Relaxed structures: Ga2Al2NAs3

Biaxial strain was applied to Ga2Al2NAs3 in the (001) plane. Positive strain is tensile. Indices refer to the conventional cell of the ordered crystal (P-4m2). The atoms and the rest of the lattice relaxed, so that the only stress is the imposed one.

Ga2Al2NAs3 (P-4m2), +0.75% biaxial strain in the (001) plane, relaxed in r2SCAN (VASP):
{"group": "P-4m2", "cell": {"a": 3.846, "c": 10.623}, "sites": [["Al", "2g", 0, 0.5, 0.3612], ["As", "1d", 0, 0, 0.5], ["As", "2f", 0.5, 0.5, 0.2241], ["Ga", "2g", 0, 0.5, 0.9131], ["N", "1a", 0, 0, 0]]}

Ga2Al2NAs3 (P-4m2), +0.75% biaxial strain in the (001) plane, relaxed in PBEsol (VASP):
{"group": "P-4m2", "cell": {"a": 3.843, "c": 10.621}, "sites": [["Al", "2g", 0, 0.5, 0.3605], ["As", "1d", 0, 0, 0.5], ["As", "2f", 0.5, 0.5, 0.2227], ["Ga", "2g", 0, 0.5, 0.9145], ["N", "1a", 0, 0, 0]]}

Ga2Al2NAs3 (P-4m2), +1.5% biaxial strain in the (001) plane, relaxed in r2SCAN (VASP):
{"group": "P-4m2", "cell": {"a": 3.875, "c": 10.543}, "sites": [["Al", "2g", 0, 0.5, 0.361], ["As", "1d", 0, 0, 0.5], ["As", "2f", 0.5, 0.5, 0.2238], ["Ga", "2g", 0, 0.5, 0.9135], ["N", "1a", 0, 0, 0]]}

Ga2Al2NAs3 (P-4m2), +1.5% biaxial strain in the (001) plane, relaxed in PBEsol (VASP):
{"group": "P-4m2", "cell": {"a": 3.871, "c": 10.538}, "sites": [["Al", "2g", 0, 0.5, 0.3603], ["As", "1d", 0, 0, 0.5], ["As", "2f", 0.5, 0.5, 0.2224], ["Ga", "2g", 0, 0.5, 0.9149], ["N", "1a", 0, 0, 0]]}

Ga2Al2NAs3 (P-4m2), +2.25% biaxial strain in the (001) plane, relaxed in r2SCAN (VASP):
{"group": "P-4m2", "cell": {"a": 3.903, "c": 10.464}, "sites": [["Al", "2g", 0, 0.5, 0.3608], ["As", "1d", 0, 0, 0.5], ["As", "2f", 0.5, 0.5, 0.2235], ["Ga", "2g", 0, 0.5, 0.9139], ["N", "1a", 0, 0, 0]]}

Ga2Al2NAs3 (P-4m2), +2.25% biaxial strain in the (001) plane, relaxed in PBEsol (VASP):
{"group": "P-4m2", "cell": {"a": 3.9, "c": 10.454}, "sites": [["Al", "2g", 0, 0.5, 0.3601], ["As", "1d", 0, 0, 0.5], ["As", "2f", 0.5, 0.5, 0.2221], ["Ga", "2g", 0, 0.5, 0.9153], ["N", "1a", 0, 0, 0]]}

Ga2Al2NAs3 (P-4m2), +2.25% biaxial strain in the (001) plane, other dimensions held, relaxed in r2SCAN (VASP):
{"group": "P-4m2", "cell": {"a": 3.903, "c": 10.698}, "sites": [["Al", "2g", 0, 0.5, 0.3612], ["As", "1d", 0, 0, 0.5], ["As", "2f", 0.5, 0.5, 0.2243], ["Ga", "2g", 0, 0.5, 0.9126], ["N", "1a", 0, 0, 0]]}

Ga2Al2NAs3 (P-4m2), +2.25% biaxial strain in the (001) plane, other dimensions held, relaxed in PBEsol (VASP):
{"group": "P-4m2", "cell": {"a": 3.9, "c": 10.702}, "sites": [["Al", "2g", 0, 0.5, 0.3607], ["As", "1d", 0, 0, 0.5], ["As", "2f", 0.5, 0.5, 0.2231], ["Ga", "2g", 0, 0.5, 0.9138], ["N", "1a", 0, 0, 0]]}
